Cubic NiCo2Te4 from first principles

NiCo2Te4 was modelled from NiCo2S4 (Fd-3m) by replacing S by Te.

The DFT code relaxed the cell in PBEsol, with the DFT code's soft PAW datasets, plane waves to 420 eV, Gaussian smearing of 0.1 eV. A copy was also relaxed with the machine-learned potential PET-OMat-S and r2SCAN.

Computing times, on virtual CPUs of a shared Intel Xeon (Granite Rapids) server
Method | k-points | One run
PBEsol | 7×7×7 | 3.7 min on 1 CPU
r2SCAN | 7×7×7 | 2 min on 1 CPU
HSEsol | 4×4×4 | 96 s on 12 CPUs
PET-OMat-S | n/a | under 1 s on 1 CPU
One run is the wall time to compute the 14-atom cell from scratch, at fixed geometry with those k-points, plus any analysis of its bands, orbitals and charges, which differs between methods.

The density of states is a broadened average over interpolated bands, and can be 20% or more from the value at the Fermi level itself. The properties listed below are for a state with no moment on Co or Ni.

Property | Method and value
Formation energy (eV/atom) | PBEsol gives −0.246, PET-OMat-S gives −0.212, r2SCAN gives −0.188
Volume per atom (Å³) | PBEsol gives 20.26, PET-OMat-S gives 21.21, r2SCAN gives 20.96
Bulk modulus (GPa) | PBEsol gives 102, PET-OMat-S gives 86
Density of states within 0.4 eV of E_F (states/eV per atom) | PBEsol gives 0.43, r2SCAN gives 0.42
Shear modulus (GPa) | PBEsol gives 42, PET-OMat-S gives 31
Debye temperature from elasticity (K) | PBEsol gives 278, PET-OMat-S gives 243

It has no band gap in PBEsol, and the states at the Fermi level are mainly Te p and Co d.

At 0 K, PBEsol finds no imaginary vibration at the zone centre.

The crystal is cubic (Fd-3m). Its primitive cell in extended XYZ format, in Å:
14
Lattice="5.2149 0 5.2149 5.2149 0 -5.2149 -5.2149 5.2149 0" pbc="T T T"
Te 1.211 4.004 1.211
Te 1.397 1.397 -1.397
Te 3.818 3.818 -1.397
Te 3.818 1.397 -3.818
Te -1.211 4.004 -1.211
Te 4.004 1.211 1.211
Te 1.397 3.818 -3.818
Te 6.426 1.211 -1.211
Co 3.911 1.304 -1.304
Co -1.304 3.911 1.304
Co 6.519 1.304 1.304
Co 1.304 3.911 -1.304
Ni 2.607 2.607 2.607
Ni 0 0 0